Relaxed structures: Ga4Se3S

In Ga4Se3S, one S atom in 4 was replaced by P or Bi. All runs used one cell of 32 atoms, in which the atoms and the lattice relaxed.

Ga4Se3S (C2/m), relaxed in r2SCAN+D4 (our DFT code):
{"group": "C2/m", "cell": {"a": 32.709, "b": 3.713, "c": 6.426, "beta": 101.04}, "sites": [["Ga", "4i", 0.0854, 0, 0.4191], ["Ga", "4i", 0.0855, 0.5, 0.9277], ["Ga", "4i", 0.1612, 0.5, 0.9976], ["Ga", "4i", 0.1612, 0, 0.4962], ["S", "4i", 0.0539, 0.5, 0.2255], ["Se", "4i", 0.049, 0, 0.7218], ["Se", "4i", 0.1976, 0, 0.8656], ["Se", "4i", 0.1979, 0.5, 0.3664]]}

Ga4Se3S (started in C2/m), relaxed in HSE06+D3(BJ) (our DFT code):
{"group": "P-1", "cell": {"a": 3.686, "b": 6.379, "c": 16.039, "alpha": 101.19, "beta": 96.59, "gamma": 90.0}, "sites": [["Ga", "2i", 0.0844, 0.418, 0.1688], ["Ga", "2i", 0.1622, 0.4972, 0.3245], ["Ga", "2i", 0.3377, 0.0012, 0.6752], ["Ga", "2i", 0.4154, 0.0731, 0.8307], ["S", "2i", 0.4481, 0.7766, 0.8961], ["Se", "2i", 0.0471, 0.7199, 0.0943], ["Se", "2i", 0.1997, 0.8677, 0.3997], ["Se", "2i", 0.3, 0.6312, 0.5996]]}

P substituting for S in Ga4Se3S (C2/m), 1 in 4, spin-polarized, relaxed in r2SCAN+D3(BJ) (our DFT code):
32
Lattice="-1.2303 3.7323 6.3476 1.2285 3.7324 -6.348 -16.0123 -1.8625 0.0665" pbc="T T T"
Se -0.686 3.741 -4.577
Se -8.875 3.735 -3.98
Ga -12.612 1.869 -3.635
Ga -10.225 1.87 -3.15
Ga -4.547 3.737 -3.135
Ga -2.154 3.686 -2.61
Se -5.893 1.867 -2.298
Se -14.156 1.865 -1.705
P -1.364 1.868 -1.418
S -1.453 5.6 -1.443
Se -9.499 1.869 -0.812
Se -9.498 5.601 -0.811
Ga -13.229 0.002 -0.403
Ga -13.233 3.735 -0.408
Ga -10.838 0.002 0.033
Ga -5.159 1.867 0.041
Ga -10.84 3.735 0.03
Ga -5.18 5.6 0.031
Ga -2.742 1.868 0.425
Ga -2.788 5.6 0.47
Se -6.513 0.002 0.876
Se -6.514 3.732 0.876
S -14.616 0.002 1.488
S -14.614 3.734 1.489
Se -1.915 3.727 1.77
Se -10.108 3.736 2.366
Ga -13.841 1.868 2.714
Ga -11.453 1.868 3.199
Ga -5.776 3.73 3.213
Ga -3.383 3.781 3.737
Se -7.136 1.867 4.044
Se -15.386 1.872 4.642

P substituting for S in Ga4Se3S (C2/m), 1 in 4, spin-polarized, relaxed in rVV10 (our DFT code) (doubtful: it relaxed to a cell whose proportions differ from the given one's by over 8%):
32
Lattice="-1.2565 3.8162 6.4917 1.2566 3.8162 -6.4917 -16.0682 -1.9085 0.1256" pbc="T T T"
Se -0.638 3.824 -4.668
Se -8.841 3.815 -4.027
Ga -12.657 1.908 -3.672
Ga -10.223 1.908 -3.179
Ga -4.574 3.82 -3.191
Ga -2.136 3.753 -2.646
Se -5.956 1.908 -2.336
Se -14.24 1.904 -1.699
S -1.43 5.724 -1.465
P -1.302 1.908 -1.432
Se -9.481 1.908 -0.788
Se -9.479 5.723 -0.787
Ga -13.29 -0.001 -0.367
Ga -13.295 3.816 -0.371
Ga -5.226 5.724 0.045
Ga -10.852 -0.001 0.076
Ga -5.196 1.908 0.056
Ga -10.854 3.816 0.075
Ga -2.726 1.908 0.432
Ga -2.784 5.724 0.493
Se -6.589 0.002 0.909
Se -6.589 3.814 0.909
S -14.7 0 1.568
S -14.699 3.815 1.568
Se -1.895 3.808 1.823
Se -10.1 3.816 2.463
Ga -13.912 1.907 2.82
Ga -11.477 1.907 3.314
Ga -5.83 3.812 3.301
Ga -3.392 3.879 3.845
Se -7.228 1.908 4.149
Se -15.497 1.911 4.792

P substituting for S in Ga4Se3S (C2/m), 1 in 4, spin-polarized, relaxed in r2SCAN+D4 (our DFT code):
32
Lattice="-1.2309 3.7346 6.3514 1.2291 3.7346 -6.3518 -16.0544 -1.8636 0.0598" pbc="T T T"
Se -0.694 3.743 -4.582
Se -8.907 3.737 -3.988
Ga -12.645 1.87 -3.642
Ga -10.257 1.871 -3.157
Ga -4.557 3.739 -3.138
Ga -2.162 3.689 -2.614
Se -5.901 1.868 -2.301
Se -14.189 1.866 -1.712
P -1.375 1.869 -1.422
S -1.462 5.603 -1.446
Se -9.531 1.871 -0.818
Se -9.53 5.605 -0.817
Ga -13.263 0.002 -0.409
Ga -13.267 3.737 -0.413
Ga -10.87 0.002 0.028
Ga -5.169 1.868 0.04
Ga -10.872 3.738 0.025
Ga -5.19 5.603 0.03
Ga -2.75 1.869 0.425
Ga -2.797 5.603 0.469
Se -6.523 0.002 0.875
Se -6.524 3.734 0.875
S -14.648 0.002 1.485
S -14.647 3.736 1.485
Se -1.924 3.729 1.77
Se -10.14 3.738 2.362
Ga -13.874 1.869 2.71
Ga -11.486 1.869 3.196
Ga -5.786 3.732 3.213
Ga -3.392 3.783 3.737
Se -7.147 1.868 4.045
Se -15.42 1.873 4.639

P substituting for S in Ga4Se3S (C2/m), 1 in 4, spin-polarized, relaxed in HSE06+D3(BJ) (our DFT code):
32
Lattice="-1.2195 3.7088 6.3047 1.2181 3.7059 -6.3032 -15.6598 -1.8508 0.107" pbc="T T T"
Se -0.604 3.713 -4.538
Se -8.614 3.709 -3.908
Ga -12.354 1.856 -3.572
Ga -9.968 1.856 -3.088
Ga -4.465 3.711 -3.112
Ga -2.075 3.663 -2.59
Se -5.815 1.855 -2.283
Se -13.893 1.85 -1.656
P -1.27 1.855 -1.402
S -1.365 5.561 -1.426
Se -9.231 1.857 -0.766
Se -9.229 5.562 -0.764
Ga -12.959 0.002 -0.362
Ga -12.968 3.711 -0.369
Ga -5.072 1.852 0.041
Ga -5.092 5.563 0.034
Ga -10.568 0.002 0.073
Ga -10.574 3.71 0.069
Ga -2.656 1.852 0.429
Ga -2.7 5.562 0.473
Se -6.431 0.001 0.868
Se -6.424 3.705 0.873
S -14.348 0.004 1.513
S -14.345 3.71 1.514
Se -1.829 3.699 1.766
Se -9.837 3.711 2.391
Ga -13.572 1.856 2.732
Ga -11.184 1.856 3.217
Ga -5.684 3.708 3.197
Ga -3.293 3.754 3.718
Se -7.045 1.855 4.016
Se -15.114 1.864 4.647

P substituting for S in Ga4Se3S (C2/m), 1 in 4, spin-polarized, relaxed in LDA (CP2K):
32
Lattice="-1.2193 3.7034 6.2973 1.223 3.7023 -6.296 -15.6939 -1.8596 0.1066" pbc="T T T"
Se -0.617 3.71 -4.533
Se -8.641 3.696 -3.907
Ga -12.37 1.847 -3.566
Ga -10.004 1.847 -3.088
Ga -4.452 3.701 -3.101
Ga -2.086 3.637 -2.576
Se -5.817 1.849 -2.28
Se -13.924 1.842 -1.656
P -1.237 1.848 -1.393
S -1.378 5.551 -1.43
Se -9.263 1.845 -0.765
Se -9.258 5.548 -0.764
Ga -12.984 -0.006 -0.361
Ga -12.985 3.698 -0.366
Ga -5.059 1.848 0.043
Ga -5.081 5.552 0.037
Ga -10.613 -0.006 0.068
Ga -10.613 3.698 0.066
Ga -2.663 1.849 0.404
Ga -2.707 5.552 0.47
Se -6.426 0.001 0.87
Se -6.423 3.698 0.871
S -14.379 -0.004 1.511
S -14.372 3.698 1.513
Se -1.839 3.689 1.764
Se -9.867 3.697 2.388
Ga -13.591 1.844 2.731
Ga -11.224 1.845 3.209
Ga -5.673 3.7 3.196
Ga -3.307 3.764 3.721
Se -7.044 1.85 4.011
Se -15.147 1.852 4.64

Bi substituting for S in Ga4Se3S (C2/m), 1 in 4, relaxed in r2SCAN+D3(BJ) (our DFT code):
32
Lattice="-1.2806 3.7421 6.2888 1.282 3.7481 -6.2921 -16.7032 -1.8755 0.0584" pbc="T T T"
Se -0.893 3.761 -4.483
Se -9.25 3.743 -3.963
Ga -12.982 1.862 -3.669
Ga -10.601 1.866 -3.162
Ga -4.847 3.762 -3.093
Ga -2.479 3.759 -2.543
Se -6.205 1.875 -2.294
Se -14.551 1.878 -1.767
S -1.691 5.62 -1.369
Bi -1.018 1.876 -1.236
Se -9.901 1.871 -0.823
Se -9.902 5.613 -0.825
Ga -13.632 -0.003 -0.465
Ga -13.635 3.742 -0.451
Ga -11.247 -0.003 -0.005
Ga -11.247 3.742 0.002
Ga -5.482 5.618 0.049
Ga -5.531 1.872 0.052
Ga -3.152 1.87 0.503
Ga -3.086 5.618 0.509
Se -6.861 -0.013 0.863
Se -6.859 3.758 0.861
S -15.039 -0.004 1.414
S -15.069 3.741 1.404
Se -2.173 3.732 1.807
Se -10.516 3.74 2.331
Ga -14.263 1.877 2.622
Ga -11.883 1.873 3.128
Ga -6.131 3.729 3.198
Ga -3.763 3.731 3.75
Se -7.51 1.871 4.013
Se -15.832 1.858 4.524

Bi substituting for S in Ga4Se3S (C2/m), 1 in 4, relaxed in rVV10 (our DFT code) (doubtful: it relaxed to a cell whose proportions differ from the given one's by over 8%):
32
Lattice="-1.3146 3.8356 6.4649 1.3137 3.8369 -6.4659 -16.5984 -1.9161 0.1679" pbc="T T T"
Se -0.803 3.855 -4.581
Se -9.114 3.836 -3.999
Ga -12.922 1.908 -3.69
Ga -10.492 1.913 -3.174
Ga -4.817 3.854 -3.146
Ga -2.398 3.838 -2.58
Se -6.205 1.92 -2.321
Se -14.521 1.925 -1.733
S -1.624 5.758 -1.384
Bi -0.947 1.921 -1.23
Se -9.781 1.922 -0.775
Se -9.782 5.751 -0.775
Ga -13.575 0 -0.396
Ga -13.595 3.836 -0.379
Ga -11.144 0 0.072
Ga -5.52 1.92 0.085
Ga -11.157 3.836 0.079
Ga -5.472 5.757 0.081
Ga -3.091 1.92 0.546
Ga -3.026 5.758 0.552
Se -6.878 -0.012 0.922
Se -6.878 3.852 0.922
S -15.007 -0.001 1.532
S -15.049 3.835 1.526
Se -2.117 3.824 1.883
Se -10.414 3.836 2.468
Ga -14.236 1.927 2.775
Ga -11.806 1.923 3.292
Ga -6.13 3.822 3.319
Ga -3.712 3.839 3.885
Se -7.543 1.92 4.159
Se -15.835 1.91 4.733

Bi substituting for S in Ga4Se3S (C2/m), 1 in 4, relaxed in r2SCAN+D4 (our DFT code):
32
Lattice="-1.2821 3.7442 6.2915 1.2836 3.7504 -6.2948 -16.7664 -1.8771 0.0498" pbc="T T T"
Se -0.909 3.763 -4.486
Se -9.294 3.746 -3.972
Ga -13.026 1.864 -3.677
Ga -10.644 1.868 -3.17
Ga -4.865 3.763 -3.096
Ga -2.496 3.76 -2.545
Se -6.224 1.876 -2.296
Se -14.597 1.879 -1.776
S -1.709 5.622 -1.37
Bi -1.03 1.876 -1.238
Se -9.946 1.872 -0.83
Se -9.947 5.617 -0.832
Ga -13.678 -0.002 -0.473
Ga -13.681 3.744 -0.459
Ga -11.292 -0.003 -0.013
Ga -5.549 1.873 0.049
Ga -11.292 3.744 -0.007
Ga -5.501 5.62 0.048
Ga -3.169 1.871 0.501
Ga -3.104 5.62 0.508
Se -6.879 -0.013 0.862
Se -6.878 3.759 0.86
S -15.085 -0.004 1.407
S -15.113 3.744 1.397
Se -2.189 3.733 1.807
Se -10.562 3.742 2.325
Ga -14.311 1.878 2.616
Ga -11.929 1.874 3.122
Ga -6.15 3.731 3.198
Ga -3.781 3.733 3.751
Se -7.529 1.872 4.013
Se -15.88 1.86 4.518

Bi substituting for S in Ga4Se3S (C2/m), 1 in 4, relaxed in HSE06+D3(BJ) (our DFT code):
32
Lattice="-1.2675 3.7137 6.2399 1.2681 3.7152 -6.2406 -16.2983 -1.8587 0.104" pbc="T T T"
Se -0.781 3.731 -4.428
Se -8.962 3.713 -3.892
Ga -12.695 1.841 -3.61
Ga -10.313 1.846 -3.105
Ga -4.747 3.736 -3.059
Ga -2.381 3.733 -2.514
Se -6.099 1.859 -2.266
Se -14.259 1.868 -1.723
S -1.563 5.572 -1.339
Bi -0.929 1.859 -1.197
Se -9.604 1.858 -0.78
Se -9.608 5.567 -0.782
Ga -13.333 -0.001 -0.43
Ga -13.34 3.712 -0.406
Ga -10.949 -0.002 0.029
Ga -10.952 3.712 0.043
Ga -5.432 1.858 0.068
Ga -5.36 5.573 0.063
Ga -3.058 1.858 0.523
Ga -2.962 5.572 0.522
Se -6.757 -0.018 0.863
Se -6.755 3.735 0.863
S -14.741 -0.003 1.436
S -14.792 3.713 1.421
Se -2.048 3.7 1.814
Se -10.204 3.711 2.354
Ga -13.966 1.869 2.629
Ga -11.585 1.864 3.134
Ga -6.015 3.695 3.182
Ga -3.648 3.696 3.728
Se -7.399 1.857 3.993
Se -15.526 1.842 4.518

Bi substituting for S in Ga4Se3S (C2/m), 1 in 4, relaxed in LDA (CP2K):
32
Lattice="-1.2742 3.7152 6.26 1.2726 3.7167 -6.2612 -16.3251 -1.8544 0.1136" pbc="T T T"
Se -0.828 3.738 -4.435
Se -8.977 3.715 -3.907
Ga -12.697 1.849 -3.615
Ga -10.336 1.853 -3.112
Ga -4.741 3.732 -3.052
Ga -2.392 3.723 -2.506
Se -6.111 1.863 -2.262
Se -14.269 1.862 -1.725
S -1.613 5.58 -1.343
Bi -0.97 1.863 -1.206
Se -9.623 1.859 -0.783
Se -9.624 5.57 -0.784
Ga -13.336 -0.002 -0.426
Ga -13.347 3.715 -0.412
Ga -10.972 -0.002 0.03
Ga -10.978 3.714 0.036
Ga -5.412 1.863 0.071
Ga -5.374 5.579 0.07
Ga -3.051 1.864 0.513
Ga -2.999 5.58 0.527
Se -6.752 -0.006 0.881
Se -6.754 3.732 0.88
S -14.748 -0.002 1.438
S -14.778 3.714 1.433
Se -2.101 3.707 1.825
Se -10.238 3.714 2.356
Ga -13.971 1.864 2.647
Ga -11.61 1.86 3.149
Ga -6.014 3.709 3.207
Ga -3.665 3.719 3.753
Se -7.401 1.863 4.013
Se -15.545 1.849 4.536
